Relaxed structures: Pb5Se3Te2

Biaxial strain was applied to Pb5Se3Te2 in the (0001) plane. Positive strain is tensile. Indices refer to the conventional cell of the ordered crystal (R-3m). On the cubic axes of the simpler crystal in which Se and Te aren't told apart, (0001) is of the type {111}. The atoms and the rest of the lattice relaxed, so that the only stress is the imposed one.

Pb5Se3Te2 (C2/m), relaxed in r2SCAN (VASP):
{"group": "C2/m", "cell": {"a": 7.743, "b": 4.47, "c": 18.415, "beta": 98.05}, "sites": [["Pb", "2d", 0, 0.5, 0.5], ["Pb", "4i", 0.095, 0, 0.285], ["Pb", "4i", 0.1984, 0.5, 0.0952], ["Se", "2a", 0, 0, 0], ["Se", "4i", 0.1031, 0.5, 0.8094], ["Te", "4i", 0.2024, 0, 0.6073]]}

Pb5Se3Te2 (started in C2/m), relaxed in rev-vdW-DF2 (CP2K):
{"group": "R-3m", "cell": {"a": 4.522, "c": 55.39}, "sites": [["Pb", "3b", 0, 0, 0.5], ["Pb", "6c", 0, 0, 0.095], ["Pb", "6c", 0, 0, 0.3016], ["Se", "3a", 0, 0, 0], ["Se", "6c", 0, 0, 0.3969], ["Te", "6c", 0, 0, 0.2024]]}

Pb5Se3Te2 (C2/m), -0.8% biaxial strain in the (0001) plane, relaxed in r2SCAN (VASP):
{"group": "C2/m", "cell": {"a": 7.683, "b": 4.433, "c": 18.562, "beta": 97.91}, "sites": [["Pb", "2d", 0, 0.5, 0.5], ["Pb", "4i", 0.095, 0, 0.2852], ["Pb", "4i", 0.1984, 0.5, 0.0952], ["Se", "2a", 0, 0, 0], ["Se", "4i", 0.1031, 0.5, 0.8093], ["Te", "4i", 0.2024, 0, 0.6072]]}

Pb5Se3Te2 (C2/m), -0.8% biaxial strain in the (0001) plane, relaxed in PBEsol (VASP):
{"group": "C2/m", "cell": {"a": 7.58, "b": 4.377, "c": 18.328, "beta": 97.93}, "sites": [["Pb", "2d", 0, 0.5, 0.5], ["Pb", "4i", 0.0949, 0, 0.2849], ["Pb", "4i", 0.1984, 0.5, 0.0951], ["Se", "2a", 0, 0, 0], ["Se", "4i", 0.1031, 0.5, 0.8093], ["Te", "4i", 0.2024, 0, 0.6073]]}

Pb5Se3Te2 (C2/m), -0.8% biaxial strain in the (0001) plane, relaxed in rev-vdW-DF2 (CP2K):
{"group": "C2/m", "cell": {"a": 7.778, "b": 4.487, "c": 18.78, "beta": 97.91}, "sites": [["Pb", "2d", 0, 0.5, 0.5], ["Pb", "4i", 0.0949, 0, 0.285], ["Pb", "4i", 0.1983, 0.5, 0.0951], ["Se", "2a", 0, 0, 0], ["Se", "4i", 0.1032, 0.5, 0.8094], ["Te", "4i", 0.2025, 0, 0.6073]]}

Pb5Se3Te2 (C2/m), -1.6% biaxial strain in the (0001) plane, relaxed in r2SCAN (VASP):
{"group": "C2/m", "cell": {"a": 7.621, "b": 4.397, "c": 18.709, "beta": 97.79}, "sites": [["Pb", "2d", 0, 0.5, 0.5], ["Pb", "4i", 0.0951, 0, 0.2853], ["Pb", "4i", 0.1984, 0.5, 0.0953], ["Se", "2a", 0, 0, 0], ["Se", "4i", 0.1031, 0.5, 0.8092], ["Te", "4i", 0.2024, 0, 0.6071]]}

Pb5Se3Te2 (C2/m), -1.6% biaxial strain in the (0001) plane, relaxed in PBEsol (VASP):
{"group": "C2/m", "cell": {"a": 7.519, "b": 4.342, "c": 18.481, "beta": 97.8}, "sites": [["Pb", "2d", 0, 0.5, 0.5], ["Pb", "4i", 0.095, 0, 0.285], ["Pb", "4i", 0.1984, 0.5, 0.0952], ["Se", "2a", 0, 0, 0], ["Se", "4i", 0.1031, 0.5, 0.8093], ["Te", "4i", 0.2024, 0, 0.6072]]}

Pb5Se3Te2 (C2/m), -1.6% biaxial strain in the (0001) plane, relaxed in rev-vdW-DF2 (CP2K):
{"group": "C2/m", "cell": {"a": 7.715, "b": 4.451, "c": 18.927, "beta": 97.79}, "sites": [["Pb", "2d", 0, 0.5, 0.5], ["Pb", "4i", 0.095, 0, 0.2851], ["Pb", "4i", 0.1984, 0.5, 0.0952], ["Se", "2a", 0, 0, 0], ["Se", "4i", 0.1031, 0.5, 0.8093], ["Te", "4i", 0.2024, 0, 0.6072]]}

Pb5Se3Te2 (C2/m), -2.4% biaxial strain in the (0001) plane, relaxed in r2SCAN (VASP):
{"group": "C2/m", "cell": {"a": 7.559, "b": 4.361, "c": 18.856, "beta": 97.66}, "sites": [["Pb", "2d", 0, 0.5, 0.5], ["Pb", "4i", 0.0951, 0, 0.2855], ["Pb", "4i", 0.1984, 0.5, 0.0953], ["Se", "2a", 0, 0, 0], ["Se", "4i", 0.1031, 0.5, 0.8092], ["Te", "4i", 0.2024, 0, 0.6071]]}

Pb5Se3Te2 (C2/m), -2.4% biaxial strain in the (0001) plane, relaxed in PBEsol (VASP):
{"group": "C2/m", "cell": {"a": 7.457, "b": 4.306, "c": 18.635, "beta": 97.67}, "sites": [["Pb", "2d", 0, 0.5, 0.5], ["Pb", "4i", 0.0951, 0, 0.2852], ["Pb", "4i", 0.1984, 0.5, 0.0952], ["Se", "2a", 0, 0, 0], ["Se", "4i", 0.1031, 0.5, 0.8092], ["Te", "4i", 0.2024, 0, 0.6072]]}

Pb5Se3Te2 (C2/m), -2.4% biaxial strain in the (0001) plane, relaxed in rev-vdW-DF2 (CP2K):
{"group": "C2/m", "cell": {"a": 7.653, "b": 4.414, "c": 19.075, "beta": 97.66}, "sites": [["Pb", "2d", 0, 0.5, 0.5], ["Pb", "4i", 0.095, 0, 0.2852], ["Pb", "4i", 0.1984, 0.5, 0.0952], ["Se", "2a", 0, 0, 0], ["Se", "4i", 0.1031, 0.5, 0.8093], ["Te", "4i", 0.2024, 0, 0.6072]]}

Pb5Se3Te2 (C2/m), -2.4% biaxial strain in the (0001) plane, other dimensions held, relaxed in r2SCAN (VASP):
{"group": "C2/m", "cell": {"a": 7.559, "b": 4.361, "c": 18.409, "beta": 97.84}, "sites": [["Pb", "2d", 0, 0.5, 0.5], ["Pb", "4i", 0.095, 0, 0.285], ["Pb", "4i", 0.1984, 0.5, 0.0951], ["Se", "2a", 0, 0, 0], ["Se", "4i", 0.1032, 0.5, 0.8094], ["Te", "4i", 0.2024, 0, 0.6073]]}

Pb5Se3Te2 (C2/m), -2.4% biaxial strain in the (0001) plane, other dimensions held, relaxed in PBEsol (VASP):
{"group": "C2/m", "cell": {"a": 7.457, "b": 4.306, "c": 18.168, "beta": 97.87}, "sites": [["Pb", "2d", 0, 0.5, 0.5], ["Pb", "4i", 0.0949, 0, 0.2847], ["Pb", "4i", 0.1983, 0.5, 0.095], ["Se", "2a", 0, 0, 0], ["Se", "4i", 0.1032, 0.5, 0.8095], ["Te", "4i", 0.2025, 0, 0.6074]]}

Pb5Se3Te2 (C2/m), -2.4% biaxial strain in the (0001) plane, other dimensions held, relaxed in rev-vdW-DF2 (CP2K):
{"group": "C2/m", "cell": {"a": 7.653, "b": 4.414, "c": 18.609, "beta": 97.84}, "sites": [["Pb", "2d", 0, 0.5, 0.5], ["Pb", "4i", 0.0949, 0, 0.2849], ["Pb", "4i", 0.1983, 0.5, 0.0951], ["Se", "2a", 0, 0, 0], ["Se", "4i", 0.1032, 0.5, 0.8095], ["Te", "4i", 0.2025, 0, 0.6074]]}
